Relaxed structures: CoPdCu

Biaxial strain was applied to CoPdCu in the (0001) plane. Positive strain is tensile. The atoms and the rest of the lattice relaxed, so that the only stress is the imposed one.

CoPdCu (P-3m1), -1.5% biaxial strain in the (0001) plane, spin-polarized, relaxed in PBEsol (Quantum ESPRESSO) (doubtful):
{"group": "P-3m1", "cell": {"a": 2.572, "c": 12.679}, "sites": [["Co", "2d", "1/3", "2/3", 0.1588], ["Cu", "1a", 0, 0, 0], ["Cu", "1b", 0, 0, 0.5], ["Pd", "2d", "1/3", "2/3", 0.6725]]}

CoPdCu (P-3m1), -0.75% biaxial strain in the (0001) plane, spin-polarized, relaxed in PBEsol (Quantum ESPRESSO) (doubtful):
{"group": "P-3m1", "cell": {"a": 2.591, "c": 12.61}, "sites": [["Co", "2d", "1/3", "2/3", 0.1589], ["Cu", "1a", 0, 0, 0], ["Cu", "1b", 0, 0, 0.5], ["Pd", "2d", "1/3", "2/3", 0.6725]]}

CoPdCu (P-3m1), +0.75% biaxial strain in the (0001) plane, spin-polarized, relaxed in PBEsol (Quantum ESPRESSO) (doubtful):
{"group": "P-3m1", "cell": {"a": 2.63, "c": 12.466}, "sites": [["Co", "2d", "1/3", "2/3", 0.1591], ["Cu", "1a", 0, 0, 0], ["Cu", "1b", 0, 0, 0.5], ["Pd", "2d", "1/3", "2/3", 0.6725]]}

CoPdCu (P-3m1), +1.5% biaxial strain in the (0001) plane, spin-polarized, relaxed in PBEsol (Quantum ESPRESSO) (doubtful):
{"group": "P-3m1", "cell": {"a": 2.65, "c": 12.392}, "sites": [["Co", "2d", "1/3", "2/3", 0.1593], ["Cu", "1a", 0, 0, 0], ["Cu", "1b", 0, 0, 0.5], ["Pd", "2d", "1/3", "2/3", 0.6724]]}

CoPdCu (P-3m1), +1.5% biaxial strain in the (0001) plane, other dimensions held, spin-polarized, relaxed in PBEsol (Quantum ESPRESSO) (doubtful):
{"group": "P-3m1", "cell": {"a": 2.65, "c": 12.535}, "sites": [["Co", "2d", "1/3", "2/3", 0.1594], ["Cu", "1a", 0, 0, 0], ["Cu", "1b", 0, 0, 0.5], ["Pd", "2d", "1/3", "2/3", 0.6725]]}
